Crystal record: BaSr2Hf3O9 (P4/mmm)

This crystal was derived from BaSr2Ti3O9 (P4/mmm; itself made from SrTiO3 by substitution) by replacing Ti by Hf.

The geometry is from PBEsol (VASP, 520 eV cutoff) under symmetry constraints. Values from the machine-learned potential MACE-MPA-0 follow a separate relaxation.

Computing times, on virtual CPUs of a shared server
Method | k-points | One run
PBEsol (VASP) | 6×6×2 | 1.9 min on 2 CPUs
MACE-MPA-0 | n/a | 1 s on 1 CPU
One run is the wall time to compute the 15-atom cell from scratch, at fixed geometry with those k-points, plus any analysis of its bands, orbitals and charges, which differs between methods.

The crystal is tetragonal (P4/mmm). Its primitive cell in POSCAR format:
BaSr2Hf3O9
1.0
4.1155 0 0
0 4.1155 0
0 0 12.3457
O Hf Sr Ba
9 3 2 1
Direct
0.5 0 0.8282
0.5 0.5 0.6656
0 0.5 0.8282
0.5 0 0.1718
0.5 0.5 0
0 0.5 0.1718
0.5 0 0.5
0.5 0.5 0.3344
0 0.5 0.5
0.5 0.5 0.8305
0.5 0.5 0.1695
0.5 0.5 0.5
0 0 0.6653
0 0 0.3347
0 0 0

Hf has 6 O at 2.04 to 2.09 Å.

At 0 K, MACE-MPA-0 finds a vibration that is very soft or unstable.

Property | PBEsol | MACE-MPA-0
Band gap (eV) | 3.60 | n/a
Formation energy (eV/atom) | −3.479 | −3.524
Volume per atom (Å³) | 13.94 | 14.42
Bulk modulus (GPa) | n/a | 162
Harmonic-mean electron mass (m_e) | 0.458 | n/a

In PBEsol the gap is indirect; the valence edge is mainly O p; the conduction edge is mainly Hf d.